Relaxed structures: TiTaSi4

Films of TiTaSi4 with (010) faces were cut to different thicknesses. Each has the bulk's composition, and bare surfaces. Indices refer to the conventional cell of the ordered crystal (P21/m). The in-plane lattice was held at the bulk's, and all atoms relaxed.

TiTaSi4 (P21/m), relaxed in PBE (GPAW):
{"group": "P2_1/m", "cell": {"a": 7.13, "b": 3.597, "c": 7.131, "beta": 104.45}, "sites": [["Si", "2e", 0.0246, 0.25, 0.1179], ["Si", "2e", 0.1234, 0.75, 0.5034], ["Si", "2e", 0.3728, 0.25, 0.5022], ["Si", "2e", 0.4653, 0.75, 0.8821], ["Ta", "2e", 0.3029, 0.75, 0.2113], ["Ti", "2e", 0.1966, 0.25, 0.7881]]}

The (010) surface of TiTaSi4 (P21/m), 3.6 Å film, relaxed in PBE (GPAW):
12
Lattice="7.1317 -0.0003 0 -1.7794 6.9047 0 0 0 14.7984" pbc="T T F"
Si 0.522 0.073 6.316
Si -0.389 3.655 6.324
Si 2.973 2.657 6.519
Ti 5.338 1.376 6.611
Si 2.089 6.017 6.675
Ta 4.477 4.837 6.882
Ta 0.875 2.067 7.916
Si 3.264 0.887 8.123
Ti 0.014 5.528 8.188
Si 2.379 4.247 8.279
Si 5.741 3.25 8.475
Si 4.83 6.832 8.482

The (010) surface of TiTaSi4 (P21/m), 5.4 Å film, relaxed in PBE (GPAW):
18
Lattice="7.1317 -0.0003 0 -1.7794 6.9047 0 0 0 16.5968" pbc="T T F"
Si 0.649 0.131 6.368
Si -0.257 3.656 6.367
Si 2.976 2.603 6.533
Si 2.035 6.049 6.512
Ti 5.329 1.373 6.563
Ta 4.454 4.834 6.682
Si 3.389 0.858 8.298
Ta 0.927 2.074 8.298
Si 5.561 3.21 8.298
Si 2.427 4.328 8.298
Ti 0.038 5.536 8.298
Si 4.64 6.786 8.298
Ta 4.454 4.834 9.915
Ti 5.329 1.373 10.034
Si 2.976 2.603 10.064
Si 2.035 6.049 10.085
Si 0.649 0.131 10.229
Si -0.257 3.656 10.23

The (010) surface of TiTaSi4 (P21/m), 7.2 Å film, relaxed in PBE (GPAW):
24
Lattice="7.1317 -0.0003 0 -1.7794 6.9047 0 0 0 18.3951" pbc="T T F"
Si 0.558 0.125 6.379
Si -0.347 3.614 6.381
Si 2.94 2.598 6.521
Si 2.014 6.042 6.501
Ti 5.3 1.367 6.606
Ta 4.42 4.826 6.701
Si 3.359 0.849 8.244
Ti 0.036 5.533 8.247
Ta 0.918 2.077 8.266
Si 5.458 3.198 8.341
Si 2.408 4.324 8.266
Si 4.545 6.748 8.341
Si 0.807 0.156 10.055
Ti 5.317 1.372 10.148
Si 2.944 2.581 10.129
Si -0.106 3.707 10.054
Ta 4.434 4.828 10.129
Si 1.993 6.056 10.151
Ta 0.932 2.078 11.694
Ti 0.053 5.537 11.789
Si 3.338 0.863 11.894
Si 2.412 4.307 11.874
Si 5.699 3.29 12.015
Si 4.794 6.779 12.016
